Crystal record: AlGa5Te6 (Cm)

AlGa5Te6 was modelled from GaTe (C2/m) by replacing 16.7% of the Ga by Al in an ordered pattern.

r2SCAN+D3(BJ): meta-GGA DFT (our DFT code), gave the structure
HSE06+D3(BJ): hybrid DFT (VASP), at the r2SCAN+D3(BJ) geometry
rVV10: plane-wave DFT (our DFT code), relaxed for itself

Computing times, on virtual CPUs of a shared AMD EPYC server
Method | k-points | One run
r2SCAN+D3(BJ) (our DFT code) | 6×6×3 | 2.9 min on 1 CPU
rVV10 (our DFT code) | 6×6×3 | 2.3 min on 1 CPU
r2SCAN+rVV10 (VASP) | 6×6×3 | not given
HSE06+D3(BJ) (VASP) | 3×3×2 | not given
One run is the wall time to compute the 12-atom cell from scratch, at fixed geometry with those k-points, plus any analysis of its bands, orbitals and charges, which differs between methods.

Spin-orbit coupling is left out of the properties listed below, though the crystal holds Te.

The crystal is monoclinic, Cm (No. 8), with a = 17.641 Å, b = 4.088 Å, c = 10.552 Å, β = 105.0°. Its sites are Al 2a (0.9351, 0, 0.9142); Ga 2a (0.0625, 0, 0.0810), 2a (0.7400, 0, 0.3019), 2a (0.2598, 0, 0.6980), 2a (0.6382, 0, 0.4176), 2a (0.3616, 0, 0.5821); Te 2a (0.9585, 0, 0.6738), 2a (0.0425, 0, 0.3270), 2a (0.6608, 0, 0.6761), 2a (0.3398, 0, 0.3255), 2a (0.6562, 0, 0.0545), 2a (0.3449, 0, 0.9482).

Band gap (eV): r2SCAN+D3(BJ) gives 1.30, HSE06+D3(BJ) gives 1.64, rVV10 gives 0.42
Formation energy (eV/atom): r2SCAN+D3(BJ) gives −0.427, rVV10 gives −0.348
Volume per atom (Å³): r2SCAN+D3(BJ) gives 30.63, rVV10 gives 31.44
Bulk modulus (GPa): rVV10 gives 26

In r2SCAN+D3(BJ) the gap is nearly direct; the valence edge is mainly Te p and Ga p; the conduction edge is mainly Ga s and Te p.

At 0 K, r2SCAN+D3(BJ) finds no imaginary vibration at the zone centre. Its r2SCAN+D3(BJ) energy of mixing from GaTe and AlTe in the C2/m structure is −4 meV/atom.